Relaxed structures: VWN2

Films of VWN2 with (11-20) faces were cut to different thicknesses. Each has the bulk's composition, and bare surfaces. The in-plane lattice was held at the bulk's, and all atoms relaxed.

The (11-20) surface of VWN2 (P-6m2), 4.2 Å film, relaxed in PBE (Quantum ESPRESSO):
12
Lattice="5.5019 0 0 0 4.9002 0 0 0 15.8325" pbc="T T F"
W 0 2.544 6.619
N 1.38 4.012 6.594
N 4.122 4.012 6.594
V 2.751 2.595 6.7
W 0 0.011 7.916
N 1.421 1.58 7.916
N 4.081 1.58 7.916
V 2.751 4.806 7.916
V 2.751 2.595 9.132
W 0 2.544 9.214
N 1.38 4.012 9.239
N 4.122 4.012 9.239

The (11-20) surface of VWN2 (P-6m2), 5.7 Å film, relaxed in PBE (Quantum ESPRESSO):
16
Lattice="5.5019 0 0 0 4.9002 0 0 0 17.2488" pbc="T T F"
W 0 2.546 6.626
N 1.396 3.99 6.605
N 4.106 3.99 6.605
V 2.751 2.59 6.695
W 0 0.013 7.848
N 1.413 1.614 7.899
N 4.089 1.614 7.899
V 2.751 4.879 7.896
V 2.751 2.429 9.353
W 0 2.463 9.401
N 1.413 4.064 9.35
N 4.089 4.064 9.35
W 0 0.095 10.623
V 2.751 0.14 10.554
N 1.396 1.54 10.643
N 4.106 1.54 10.643

The (11-20) surface of VWN2 (P-6m2), 7.1 Å film, relaxed in PBE (Quantum ESPRESSO):
20
Lattice="5.5019 0 0 0 4.9002 0 0 0 18.6651" pbc="T T F"
W 0 2.547 6.594
N 1.392 3.992 6.608
N 4.11 3.992 6.608
V 2.751 2.585 6.683
W 0 0.014 7.864
N 1.403 1.615 7.917
N 4.099 1.615 7.917
V 2.751 4.877 7.897
W 0 2.436 9.333
V 2.751 2.443 9.333
N 1.395 4.089 9.333
N 4.107 4.089 9.333
N 1.403 1.615 10.748
N 4.099 1.615 10.748
W 0 0.014 10.801
V 2.751 4.877 10.768
V 2.751 2.585 11.982
W 0 2.547 12.071
N 1.392 3.992 12.057
N 4.11 3.992 12.057

The (11-20) surface of VWN2 (P-6m2), 8.5 Å film, relaxed in PBE (Quantum ESPRESSO):
24
Lattice="5.5019 0 0 0 4.9002 0 0 0 20.0813" pbc="T T F"
W 0 2.544 6.609
N 1.394 3.99 6.604
N 4.108 3.99 6.604
V 2.751 2.587 6.692
W 0 0.016 7.843
N 1.408 1.615 7.924
N 4.094 1.615 7.924
V 2.751 4.881 7.895
V 2.751 2.445 9.347
N 1.399 4.086 9.336
N 4.103 4.086 9.336
W 0 2.447 9.35
N 1.399 1.636 10.745
N 4.103 1.636 10.745
W 0 4.897 10.731
V 2.751 4.895 10.734
V 2.751 2.431 12.186
W 0 2.466 12.239
N 1.408 4.065 12.157
N 4.094 4.065 12.157
V 2.751 0.137 13.39
W 0 0.094 13.472
N 1.394 1.54 13.478
N 4.108 1.54 13.478
